Crystal record: CaLuCrO4 (Cmcm)

The starting structure is that of SrLaVO4 (Cmcm), with V replaced by Cr, La replaced by Lu, and Sr replaced by Ca.

Method
VASP relaxed the atoms and the lattice in PBE+U, with PBE PAW potentials (O, Ca_pv, Cr_pv, Lu_3), a 520 eV cutoff, Gaussian smearing of 0.05 eV, U = 3.7 eV on Cr d and 4×4×2 k-points along the computed cell's own vectors. r2SCAN was run once at that geometry, with no U, from the same starting spins. Its potential for Cr has the 3p shell in the core. The spins are collinear and spin–orbit coupling is left out, so no moment has an orbital part. An atom's moment is the part within a sphere round it, so the atoms' moments needn't add up to the cell's. In a test, such moments on V to Ni lay typically 0.2 to 0.4 μB from measured ordered moments. In a test, a search of spin orders like the one below ended with antiparallel spins for three in four known antiferromagnets, and with parallel ones for seven in eight ferromagnets.

Computing times, on virtual CPUs of a shared Intel Xeon server
Method | k-points | Work | Runs | Total CPU time
PBE+U (VASP) | 4×4×2 | 1 cell of 28 atoms, relaxed | 8 | 5.4 h
r2SCAN (VASP) | 4×4×2 | 1 cell of 28 atoms, fixed geometry | 1 | 70 min
A total includes any relaxation, mostly from another method's geometry, and further runs for band edges, spin states, other properties or references, whose cells and meshes can differ.

A machine-learned potential finds that the relaxed structure, once disturbed, distorts and gains about 114 meV per atom or more. With the Lu_3 pseudopotential, Lu's bonds to O and F come out up to about 1% shorter than in all-electron runs with the same functional, and volumes up to 4% smaller. The PBE+U formation energy is against the pure elements, each relaxed by the same method but with no U on Cr. It includes the fitted corrections of Wang et al. (2021) that the Materials Project uses: −0.687 eV for each O and −1.999 eV for each Cr. In a test on known compounds, such values lay typically 0.05 eV per atom from measured enthalpies, and over 0.18 in one case of ten. It doesn't show whether the crystal is stable against other compounds.

Results
Property | Method and value
Net spin moment of the 28-atom cell | PBE+U gives 0.00 μB, r2SCAN gives 0.00 μB
Formation energy | PBE+U gives −3.119 eV/atom
Volume | PBE+U gives 12.07 Å³ per atom

In PBE+U the state given has antiparallel spins that cancel, and a gap at the computed k-points. Its spins started with sizes of 4 μB on Cr. The cell was doubled to hold this order. The crystal was first relaxed from a start with parallel spins, and two other patterns of signs were then tried at that geometry. The lower lay 88 meV per atom of Cr below the first state, so it was relaxed in its turn and is the one given. The first had parallel spins, with a net moment of 12.00 μB for this cell. An order that wasn't tried may lie lower. The relaxation kept the symmetry of the atoms and their starting spins. Any distortions of under 0.02 Å were then averaged out.

Structure
The crystal is orthorhombic (Cmcm). Its 28-atom cell in fractional coordinates:
a, b, c = 5.365, 5.42, 11.617 Å; α, β, γ = 90°, 90°, 90°
O 0.5 0.25 0.0671
O 0.5 0.75 0.9329
O 0.5 0.75 0.5822
O 0.5 0.25 0.4178
O 0.25 0 0.75
O 0.25 0.5 0.25
O 0.25 0.5 0.75
O 0.25 0 0.25
O 0 0.25 0.5671
O 0 0.75 0.4329
O 0 0.75 0.0822
O 0 0.25 0.9178
O 0.75 0 0.25
O 0.75 0.5 0.75
O 0.75 0.5 0.25
O 0.75 0 0.75
Ca 0.5 0.75 0.3964
Ca 0.5 0.25 0.6036
Ca 0 0.75 0.8964
Ca 0 0.25 0.1036
Cr 0.5 0.75 0.7515
Cr 0.5 0.25 0.2485
Cr 0 0.75 0.2515
Cr 0 0.25 0.7485
Lu 0.5 0.25 0.8856
Lu 0.5 0.75 0.1144
Lu 0 0.25 0.3856
Lu 0 0.75 0.6144

Spin moments in μB, in the same order of atoms:
PBE+U: −0.01 −0.01 −0.02 −0.02 0.00 0.00 0.00 0.00 0.01 0.01 0.02 0.02 0.00 0.00 0.00 0.00 0.00 0.00 0.00 0.00 2.83 2.83 −2.83 −2.83 −0.01 −0.01 0.01 0.01
r2SCAN: −0.01 −0.01 −0.01 −0.01 0.00 0.00 0.00 0.00 0.01 0.01 0.01 0.01 0.00 0.00 0.00 0.00 0.00 0.00 0.00 0.00 2.73 2.73 −2.73 −2.73 −0.01 −0.01 0.01 0.01